Relaxed structures: RbKOsO2F4

Hydrostatic pressure was applied to RbKOsO2F4. The atoms and the lattice relaxed at each pressure.

RbKOsO2F4 (Cm), relaxed in PBEsol (VASP):
{"group": "Cm", "cell": {"a": 9.898, "b": 6.045, "c": 4.716, "beta": 91.77}, "sites": [["F", "4b", 0.0883, 0.246, 0.7929], ["F", "4b", 0.4113, 0.2569, 0.2095], ["K", "2a", 0.164, 0.5, 0.2955], ["O", "2a", 0.1359, 0, 0.2441], ["O", "2a", 0.3638, 0.5, 0.7533], ["Os", "2a", 0.4997, 0.5, 0.9994], ["Rb", "2a", 0.3374, 0, 0.7028]]}

RbKOsO2F4 (Cm), relaxed in r2SCAN (VASP):
{"group": "Cm", "cell": {"a": 9.915, "b": 6.048, "c": 4.681, "beta": 91.23}, "sites": [["F", "4b", 0.0881, 0.2468, 0.788], ["F", "4b", 0.4119, 0.2567, 0.2136], ["K", "2a", 0.1626, 0.5, 0.2984], ["O", "2a", 0.1359, 0, 0.2396], ["O", "2a", 0.3642, 0.5, 0.7568], ["Os", "2a", 0.4999, 0.5, 0.9989], ["Rb", "2a", 0.3375, 0, 0.703]]}

RbKOsO2F4 (Cm), at 4 GPa, relaxed in HSE06 (VASP):
{"group": "Cm", "cell": {"a": 9.725, "b": 5.93, "c": 4.577, "beta": 91.11}, "sites": [["F", "4b", 0.0885, 0.2488, 0.7825], ["F", "4b", 0.4117, 0.2548, 0.2186], ["K", "2a", 0.1625, 0.5, 0.2985], ["O", "2a", 0.1387, 0, 0.2398], ["O", "2a", 0.3613, 0.5, 0.7562], ["Os", "2a", 0.4999, 0.5, 0.9986], ["Rb", "2a", 0.3373, 0, 0.7048]]}

RbKOsO2F4 (Cm), at 4 GPa, relaxed in PBEsol (VASP):
{"group": "Cm", "cell": {"a": 9.593, "b": 5.881, "c": 4.502, "beta": 90.73}, "sites": [["F", "4b", 0.0897, 0.2536, 0.7803], ["F", "4b", 0.4105, 0.2505, 0.2212], ["K", "2a", 0.1626, 0.5, 0.2926], ["O", "2a", 0.1411, 0, 0.2463], ["O", "2a", 0.3587, 0.5, 0.7493], ["Os", "2a", 0.4999, 0.5, 0.9983], ["Rb", "2a", 0.3372, 0, 0.7104]]}

RbKOsO2F4 (Cm), at 4 GPa, relaxed in r2SCAN (VASP):
{"group": "Cm", "cell": {"a": 9.62, "b": 5.902, "c": 4.501, "beta": 90.62}, "sites": [["F", "4b", 0.0897, 0.2534, 0.7792], ["F", "4b", 0.4107, 0.2511, 0.2224], ["K", "2a", 0.162, 0.5, 0.293], ["O", "2a", 0.1403, 0, 0.2437], ["O", "2a", 0.3596, 0.5, 0.7518], ["Os", "2a", 0.4999, 0.5, 0.9981], ["Rb", "2a", 0.3375, 0, 0.7101]]}

RbKOsO2F4 (Cm), at 8 GPa, relaxed in HSE06 (VASP):
{"group": "Cm", "cell": {"a": 9.502, "b": 5.823, "c": 4.45, "beta": 90.73}, "sites": [["F", "4b", 0.0901, 0.2537, 0.7773], ["F", "4b", 0.4103, 0.2508, 0.2241], ["K", "2a", 0.162, 0.5, 0.2925], ["O", "2a", 0.1415, 0, 0.2444], ["O", "2a", 0.3582, 0.5, 0.7513], ["Os", "2a", 0.4999, 0.5, 0.9981], ["Rb", "2a", 0.3375, 0, 0.7108]]}

RbKOsO2F4 (Cm), at 8 GPa, relaxed in PBEsol (VASP):
{"group": "Cm", "cell": {"a": 9.388, "b": 5.778, "c": 4.385, "beta": 90.33}, "sites": [["F", "4b", 0.091, 0.2579, 0.7744], ["F", "4b", 0.4095, 0.247, 0.2275], ["K", "2a", 0.1622, 0.5, 0.2867], ["O", "2a", 0.144, 0, 0.2499], ["O", "2a", 0.3556, 0.5, 0.7456], ["Os", "2a", 0.4999, 0.5, 0.9978], ["Rb", "2a", 0.3373, 0, 0.7163]]}

RbKOsO2F4 (Cm), at 8 GPa, relaxed in r2SCAN (VASP):
{"group": "Cm", "cell": {"a": 9.424, "b": 5.806, "c": 4.394, "beta": 90.32}, "sites": [["F", "4b", 0.0909, 0.2574, 0.7739], ["F", "4b", 0.4097, 0.2479, 0.228], ["K", "2a", 0.1618, 0.5, 0.2873], ["O", "2a", 0.143, 0, 0.2474], ["O", "2a", 0.3565, 0.5, 0.7483], ["Os", "2a", 0.4999, 0.5, 0.9977], ["Rb", "2a", 0.3376, 0, 0.7157]]}

RbKOsO2F4 (Cm), at 12 GPa, relaxed in HSE06 (VASP):
{"group": "Cm", "cell": {"a": 9.34, "b": 5.742, "c": 4.36, "beta": 90.49}, "sites": [["F", "4b", 0.091, 0.2569, 0.7729], ["F", "4b", 0.4096, 0.248, 0.2288], ["K", "2a", 0.1619, 0.5, 0.2873], ["O", "2a", 0.1438, 0, 0.2474], ["O", "2a", 0.3556, 0.5, 0.7484], ["Os", "2a", 0.4999, 0.5, 0.9978], ["Rb", "2a", 0.3376, 0, 0.7158]]}

RbKOsO2F4 (Cm), at 12 GPa, relaxed in PBEsol (VASP):
{"group": "Cm", "cell": {"a": 9.235, "b": 5.701, "c": 4.303, "beta": 90.08}, "sites": [["F", "4b", 0.092, 0.2608, 0.7698], ["F", "4b", 0.4088, 0.2447, 0.2323], ["K", "2a", 0.162, 0.5, 0.2817], ["O", "2a", 0.1461, 0, 0.2528], ["O", "2a", 0.3531, 0.5, 0.7428], ["Os", "2a", 0.4999, 0.5, 0.9974], ["Rb", "2a", 0.3374, 0, 0.7212]]}

RbKOsO2F4 (Cm), at 12 GPa, relaxed in r2SCAN (VASP):
{"group": "Cm", "cell": {"a": 9.273, "b": 5.731, "c": 4.317, "beta": 90.14}, "sites": [["F", "4b", 0.0919, 0.2601, 0.7701], ["F", "4b", 0.4089, 0.2456, 0.232], ["K", "2a", 0.1616, 0.5, 0.2827], ["O", "2a", 0.1449, 0, 0.2506], ["O", "2a", 0.3541, 0.5, 0.7453], ["Os", "2a", 0.4999, 0.5, 0.9973], ["Rb", "2a", 0.3377, 0, 0.72]]}

RbKOsO2F4 (Cm), at 16 GPa, relaxed in HSE06 (VASP):
{"group": "Cm", "cell": {"a": 9.21, "b": 5.678, "c": 4.29, "beta": 90.31}, "sites": [["F", "4b", 0.0919, 0.2593, 0.7692], ["F", "4b", 0.4089, 0.2461, 0.2326], ["K", "2a", 0.1616, 0.5, 0.2828], ["O", "2a", 0.1456, 0, 0.2502], ["O", "2a", 0.3535, 0.5, 0.7459], ["Os", "2a", 0.4999, 0.5, 0.9974], ["Rb", "2a", 0.3378, 0, 0.7201]]}

RbKOsO2F4 (Cm), at 16 GPa, relaxed in PBEsol (VASP):
{"group": "Cm", "cell": {"a": 9.111, "b": 5.636, "c": 4.241, "beta": 90.07}, "sites": [["F", "4b", 0.0927, 0.2629, 0.234], ["F", "4b", 0.4082, 0.243, 0.7638], ["K", "2a", 0.1618, 0.5, 0.7225], ["O", "2a", 0.1479, 0, 0.7447], ["O", "2a", 0.351, 0.5, 0.2595], ["Os", "2a", 0.4999, 0.5, 0.0029], ["Rb", "2a", 0.3376, 0, 0.2748]]}

RbKOsO2F4 (Cm), at 16 GPa, relaxed in r2SCAN (VASP):
{"group": "Cm", "cell": {"a": 9.15, "b": 5.669, "c": 4.258, "beta": 90.01}, "sites": [["F", "4b", 0.0928, 0.2622, 0.7668], ["F", "4b", 0.4082, 0.244, 0.2354], ["K", "2a", 0.1614, 0.5, 0.2789], ["O", "2a", 0.1464, 0, 0.2533], ["O", "2a", 0.3523, 0.5, 0.7428], ["Os", "2a", 0.4999, 0.5, 0.997], ["Rb", "2a", 0.3379, 0, 0.7237]]}
